CdTiP2 (R3m)

CdTiP2 was built from CdTiSb2 (R3m; itself made from AlSb by substitution) by replacing Sb by P.

PBEsol: plane-wave DFT (GPAW), gave the structure
HSE06: hybrid DFT (VASP), at the PBEsol geometry
PET-OMAD-S: machine-learned potential, relaxed for itself
LAK: meta-GGA DFT (VASP), at the PBEsol geometry

Computing times, on virtual CPUs of a shared server
Method | k-points | One run
PBEsol (GPAW) | 8×8×8 | 1.9 min on 2 CPUs
LAK (VASP) | 8×8×8 | not given
HSE06 (VASP) | 4×4×4 | not given
PET-OMAD-S | n/a | under 1 s on 1 CPU
One run is the wall time to compute the 4-atom cell from scratch, at fixed geometry with those k-points, plus any analysis of its bands, orbitals and charges, which differs between methods.

An atom moved by 0.8 Å as the cell relaxed, so its bonds may not be those that it was built with. The HSE06 k-mesh misses a band edge, which was reached by a step of 0.28 eV along the PBEsol bands. The formation energy's elemental references include orthorhombic P. In PBEsol, the conduction edge lies off the points of symmetry and was only roughly located, which at times puts the electron mass 10% or more off.

Property | Method and value
Band gap (eV) | PBEsol gives 0.31, HSE06 gives 0.82, LAK gives 0.41
Formation energy (eV/atom) | PBEsol gives −0.212, PET-OMAD-S gives −0.228
Volume per atom (Å³) | PBEsol gives 22.77, PET-OMAD-S gives 21.84
Bulk modulus (GPa) | PET-OMAD-S gives 42
Harmonic-mean electron mass (m_e) | PBEsol gives 1.164, LAK gives 1.061

In PBEsol the gap is indirect; the valence edge is mainly Ti d and P p; the conduction edge is mainly Ti d.

At 0 K, PET-OMAD-S finds no imaginary vibration in a supercell of 32 atoms.

data_CdTiP2
_symmetry_space_group_name_H-M 'R3m'
_symmetry_Int_Tables_number 160
_cell_length_a 4.127
_cell_length_b 4.127
_cell_length_c 18.522
_cell_angle_alpha 90
_cell_angle_beta 90
_cell_angle_gamma 120
loop_
_atom_site_label
_atom_site_fract_x
_atom_site_fract_y
_atom_site_fract_z
Ti1 0 0 0.9968
Cd1 0 0 0.4968
P1 0 0 0.6374
P2 0 0 0.119

Ti has 4 P at 2.26 to 2.43 Å; Cd has 4 P at 2.52 to 2.60 Å.